Tetragonal V4SiSb2 from first principles

The starting structure is Materials Project mp-9398.

VASP relaxed the atoms and the lattice in PBE, with PBE PAW potentials (Si, V_pv, Sb), a 520 eV cutoff, Gaussian smearing of 0.1 eV and 6×6×6 k-points along the computed cell's own vectors. The spins are collinear and spin–orbit coupling is left out, so no moment has an orbital part. An atom's moment is the part within a sphere round it, so the atoms' moments needn't add up to the cell's.

Computing times, on virtual CPUs of a shared Intel Xeon server
Method | k-points | Work | Runs | Total CPU time
PBE (VASP) | 6×6×6 | 1 cell of 14 atoms, relaxed | 7 | 6 h
A total includes any relaxation, mostly from another method's geometry, and further runs for band edges, spin states, other properties or references, whose cells and meshes can differ.

The PBE formation energy is against the pure elements, each relaxed by the same method, and has no fitted corrections. In a test on known compounds, such values lay typically 0.05 eV per atom from measured enthalpies, and over 0.18 in one case of ten. It doesn't show whether the crystal is stable against other compounds.

The crystal is tetragonal (I4/mcm). Its 14-atom cell in extended XYZ format, in Å:
14
Lattice="-4.9375 4.9375 2.3423 4.9375 -4.9375 2.3423 4.9375 4.9375 -2.3423" pbc="T T T"
Si 0 0 1.171
Si 0 0 3.513
V 2.912 4.098 2.342
V 0.839 7.85 0
V 2.025 -0.839 2.342
V 2.912 5.777 0
V 0.839 2.025 2.342
V 4.098 2.912 0
V 4.098 -2.912 2.342
V 2.025 0.839 0
Sb 3.544 1.393 2.342
Sb 6.331 1.393 0
Sb -1.393 3.544 2.342
Sb 1.393 3.544 0

Spin moments in μB, in the same order of atoms:
PBE: 0.00 0.00 0.00 0.00 0.00 0.00 0.00 0.00 0.00 0.00 0.00 0.00 0.00 0.00

Property | Method and value
Net spin moment of the 14-atom cell | PBE gives 0.00 μB
Formation energy | PBE gives −0.306 eV/atom
Volume | PBE gives 16.31 Å³ per atom

In PBE the state given has no atom with a moment of 0.1 μB or more, and no gap or one of under 0.1 eV. Its spins started with sizes of 2.5 μB on V. The crystal was first relaxed from a start with parallel spins, and two other patterns of signs were then tried at that geometry. Both ended with much the same moments as the first. An order that wasn't tried may lie lower. The relaxation kept the symmetry of the atoms and their starting spins. Any distortions of under 0.02 Å were then averaged out.